Orthorhombic Mn3SnN from first principles

This crystal was modelled from Ti3SnN (Cmcm; itself a constructed crystal) by replacing Ti by Mn.

How was it computed?
The DFT code relaxed the cell in PBEsol, with the DFT code's soft PAW datasets, plane waves to 420 eV, Gaussian smearing of 0.1 eV. A copy was also relaxed with the hybrid HSE06 and r2SCAN.

Computing times, on virtual CPUs of a shared AMD EPYC server
Method | k-points | One run
PBEsol | 11×11×4 | 1.8 min on 1 CPU
r2SCAN | 11×11×4 | 1.9 min on 2 CPUs
HSE06 | 10×10×4 | 67 s on 16 CPUs
HISS | 10×10×4 | 74 s on 16 CPUs
PBEsol+DMFT (w2dynamics) | 12×12×4 | not given
One run is the wall time to compute the 10-atom cell from scratch, at fixed geometry with those k-points, plus any analysis of its bands, orbitals and charges, which differs between methods. DMFT's k-points and times are for primitive cells, which can have fewer atoms, and one run covers its bands and all the iterations of its loop.

The formation energy's elemental references include antiferromagnetic fcc Mn. HSE06 tends to make a metal's bands too wide and its moments too large, so a GGA is often nearer to measurement. Bulk Mn3SnN was computed with parallel spins. At its relaxed geometry under PBEsol, the lower of two antiparallel starts ends within 15 meV per magnetic atom, so the true order is left open.

What does the calculation predict?
Property | Method and value
Formation energy (eV/atom) | PBEsol gives −0.152
Spin moment per atom (μB) | PBEsol gives 1.19, HSE06 gives 2.56, r2SCAN gives 2.10
Volume per atom (Å³) | PBEsol gives 12.08
Bulk modulus (GPa) | PBEsol gives 155

It has no band gap in PBEsol, and the states at the Fermi level are mainly Mn d. It has none in HSE06 or HISS either. The machine-learned potential MACE-MPA-0 has no result, as it relaxes the crystal to another structure. Dynamical mean-field theory (PBEsol+DMFT in w2dynamics; U = 6.8 eV and J = 0.76 eV on Mn d; a static U of 6 eV on N p) describes the paramagnet at 600 K. Such results depend on U and J, and some true Mott insulators stay metals. The paramagnet is a bad metal, in which d electrons of Mn scatter too strongly to form quasiparticles, so it has no mass enhancement. It has unscreened d moments of up to 2.7 μB.

What has been measured?
A sample of this composition has been made, with a cell that fits Pm-3m (quoted by Takenaka et al., 2014).

What is known of its stability?
At 0 K, PBEsol finds no imaginary vibration at the zone centre.

Where are the atoms?
data_Mn3SnN
_symmetry_space_group_name_H-M 'Cmcm'
_symmetry_Int_Tables_number 63
_cell_length_a 2.98
_cell_length_b 10.505
_cell_length_c 7.717
_cell_angle_alpha 90
_cell_angle_beta 90
_cell_angle_gamma 90
loop_
_atom_site_label
_atom_site_fract_x
_atom_site_fract_y
_atom_site_fract_z
N1 0 0 0
Mn1 0 0.0289 0.75
Mn2 0 0.6141 0.0296
Sn1 0 0.2495 0.25